Relaxed structures: KIrTe2

In KIrTe2, every K atom was replaced by Na or Tl. Each began in the structure of KIrTe2, and the atoms and the lattice relaxed within its symmetry.

KIrTe2 (P-3m1), relaxed in SG4 (VASP):
{"group": "P-3m1", "cell": {"a": 4.089, "c": 7.629}, "sites": [["Ir", "1b", 0, 0, 0.5], ["K", "1a", 0, 0, 0], ["Te", "2d", "1/3", "2/3", 0.3355]]}

KIrTe2 (P-3m1), relaxed in LDA+SOC (our DFT code):
{"group": "P-3m1", "cell": {"a": 4.066, "c": 7.476}, "sites": [["Ir", "1b", 0, 0, 0.5], ["K", "1a", 0, 0, 0], ["Te", "2d", "1/3", "2/3", 0.3313]]}

KIrTe2 (P-3m1), relaxed in HISS (our DFT code):
{"group": "P-3m1", "cell": {"a": 4.074, "c": 7.764}, "sites": [["Ir", "1b", 0, 0, 0.5], ["K", "1a", 0, 0, 0], ["Te", "2d", "1/3", "2/3", 0.3346]]}

KIrTe2 (P-3m1), relaxed in optB88-vdW (CP2K):
{"group": "P-3m1", "cell": {"a": 4.17, "c": 7.673}, "sites": [["Ir", "1b", 0, 0, 0.5], ["K", "1a", 0, 0, 0], ["Te", "2d", "1/3", "2/3", 0.3277]]}

NaIrTe2 (P-3m1), relaxed in SG4 (VASP):
{"group": "P-3m1", "cell": {"a": 4.069, "c": 6.905}, "sites": [["Ir", "1b", 0, 0, 0.5], ["Na", "1a", 0, 0, 0], ["Te", "2d", "1/3", "2/3", 0.3167]]}

NaIrTe2 (P-3m1), relaxed in HISS (our DFT code):
{"group": "P-3m1", "cell": {"a": 4.044, "c": 7.071}, "sites": [["Ir", "1b", 0, 0, 0.5], ["Na", "1a", 0, 0, 0], ["Te", "2d", "1/3", "2/3", 0.3162]]}

TlIrTe2 (P-3m1), relaxed in PBEsol (VASP):
{"group": "P-3m1", "cell": {"a": 4.054, "c": 7.524}, "sites": [["Ir", "1b", 0, 0, 0.5], ["Te", "2d", "1/3", "2/3", 0.3293], ["Tl", "1a", 0, 0, 0]]}

TlIrTe2 (P-3m1), relaxed in SG4 (VASP):
{"group": "P-3m1", "cell": {"a": 4.044, "c": 7.499}, "sites": [["Ir", "1b", 0, 0, 0.5], ["Te", "2d", "1/3", "2/3", 0.3292], ["Tl", "1a", 0, 0, 0]]}

TlIrTe2 (P-3m1), relaxed in LDA+SOC (our DFT code):
{"group": "P-3m1", "cell": {"a": 4.009, "c": 7.455}, "sites": [["Ir", "1b", 0, 0, 0.5], ["Te", "2d", "1/3", "2/3", 0.3258], ["Tl", "1a", 0, 0, 0]]}

TlIrTe2 (P-3m1), relaxed in HSE06 (our DFT code):
{"group": "P-3m1", "cell": {"a": 4.067, "c": 7.73}, "sites": [["Ir", "1b", 0, 0, 0.5], ["Te", "2d", "1/3", "2/3", 0.3338], ["Tl", "1a", 0, 0, 0]]}

TlIrTe2 (P-3m1), relaxed in HISS (our DFT code):
{"group": "P-3m1", "cell": {"a": 4.05, "c": 7.736}, "sites": [["Ir", "1b", 0, 0, 0.5], ["Te", "2d", "1/3", "2/3", 0.3332], ["Tl", "1a", 0, 0, 0]]}

TlIrTe2 (P-3m1), relaxed in optB88-vdW (CP2K):
{"group": "P-3m1", "cell": {"a": 4.128, "c": 7.835}, "sites": [["Ir", "1b", 0, 0, 0.5], ["Te", "2d", "1/3", "2/3", 0.3284], ["Tl", "1a", 0, 0, 0]]}

TlIrTe2 (P-3m1), held on the lattice of KIrTe2, relaxed in r2SCAN (our DFT code):
{"group": "P-3m1", "cell": {"a": 4.11, "c": 7.72}, "sites": [["Ir", "1b", 0, 0, 0.5], ["Te", "2d", "1/3", "2/3", 0.3331], ["Tl", "1a", 0, 0, 0]]}

TlIrTe2 (P-3m1), held on the lattice of KIrTe2, relaxed in PBEsol (VASP):
{"group": "P-3m1", "cell": {"a": 4.095, "c": 7.617}, "sites": [["Ir", "1b", 0, 0, 0.5], ["Te", "2d", "1/3", "2/3", 0.3332], ["Tl", "1a", 0, 0, 0]]}

TlIrTe2 (P-3m1), held on the lattice of KIrTe2, relaxed in SG4 (VASP):
{"group": "P-3m1", "cell": {"a": 4.089, "c": 7.629}, "sites": [["Ir", "1b", 0, 0, 0.5], ["Te", "2d", "1/3", "2/3", 0.334], ["Tl", "1a", 0, 0, 0]]}

TlIrTe2 (P-3m1), held on the lattice of KIrTe2, relaxed in HSE06 (our DFT code):
{"group": "P-3m1", "cell": {"a": 4.092, "c": 7.746}, "sites": [["Ir", "1b", 0, 0, 0.5], ["Te", "2d", "1/3", "2/3", 0.3353], ["Tl", "1a", 0, 0, 0]]}

TlIrTe2 (P-3m1), held on the lattice of KIrTe2, relaxed in HISS (our DFT code):
{"group": "P-3m1", "cell": {"a": 4.074, "c": 7.764}, "sites": [["Ir", "1b", 0, 0, 0.5], ["Te", "2d", "1/3", "2/3", 0.3348], ["Tl", "1a", 0, 0, 0]]}
